Relaxed structures: U

In pure U, every U atom was replaced by Ti, Zr, La or W. Each began in the structure of U, and the atoms and the lattice relaxed within its symmetry.

U (Im-3m), unstable to distortion according to a learned potential, relaxed in r2SCAN (our DFT code):
{"group": "Im-3m", "cell": {"a": 3.404}, "sites": [["U", "2a", 0, 0, 0]]}

U (Im-3m), unstable to distortion according to a learned potential, relaxed in PBEsol (our DFT code):
{"group": "Im-3m", "cell": {"a": 3.372}, "sites": [["U", "2a", 0, 0, 0]]}

U (Im-3m), unstable to distortion according to a learned potential, relaxed in vdW-DF2 (VASP):
{"group": "Im-3m", "cell": {"a": 3.635}, "sites": [["U", "2a", 0, 0, 0]]}

U (Im-3m), unstable to distortion according to a learned potential, relaxed in HSE06 (our DFT code):
{"group": "Im-3m", "cell": {"a": 3.382}, "sites": [["U", "2a", 0, 0, 0]]}

Ti (Im-3m), unstable to distortion according to a learned potential, relaxed in vdW-DF2 (VASP):
{"group": "Im-3m", "cell": {"a": 3.288}, "sites": [["Ti", "2a", 0, 0, 0]]}

Ti (Im-3m), unstable to distortion according to a learned potential, relaxed in HSE06 (our DFT code):
{"group": "Im-3m", "cell": {"a": 3.253}, "sites": [["Ti", "2a", 0, 0, 0]]}

Zr (Im-3m), unstable to distortion according to a learned potential, relaxed in vdW-DF2 (VASP):
{"group": "Im-3m", "cell": {"a": 3.644}, "sites": [["Zr", "2a", 0, 0, 0]]}

Zr (Im-3m), unstable to distortion according to a learned potential, relaxed in HSE06 (our DFT code):
{"group": "Im-3m", "cell": {"a": 3.58}, "sites": [["Zr", "2a", 0, 0, 0]]}

La (Im-3m), unstable to distortion according to a learned potential, relaxed in vdW-DF2 (VASP):
{"group": "Im-3m", "cell": {"a": 4.361}, "sites": [["La", "2a", 0, 0, 0]]}

La (Im-3m), unstable to distortion according to a learned potential, relaxed in HSE06 (our DFT code):
{"group": "Im-3m", "cell": {"a": 4.289}, "sites": [["La", "2a", 0, 0, 0]]}
